Relaxed structures: CaMgTe2Se8

In CaMgTe2Se8 at 4 GPa, every Mg atom was replaced by Zn or Cd. Each began in the structure of CaMgTe2Se8, and the atoms and the lattice relaxed at 4 GPa within its symmetry.

CaZnTe2Se8 (I-4), at 4 GPa, relaxed in PBEsol (VASP):
{"group": "I-4", "cell": {"a": 6.099, "c": 15.344}, "sites": [["Ca", "2b", 0, 0, 0.5], ["Se", "8g", 0.1826, 0.7769, 0.6578], ["Se", "8g", 0.2288, 0.7543, 0.8953], ["Te", "2a", 0, 0, 0], ["Te", "2c", 0, 0.5, 0.25], ["Zn", "2d", 0, 0.5, 0.75]]}

CaCdTe2Se8 (I-4), at 4 GPa, relaxed in PBEsol (VASP):
{"group": "I-4", "cell": {"a": 6.181, "c": 15.407}, "sites": [["Ca", "2b", 0, 0, 0.5], ["Cd", "2d", 0, 0.5, 0.75], ["Se", "8g", 0.2053, 0.7908, 0.6517], ["Se", "8g", 0.2141, 0.7394, 0.8974], ["Te", "2a", 0, 0, 0], ["Te", "2c", 0, 0.5, 0.25]]}
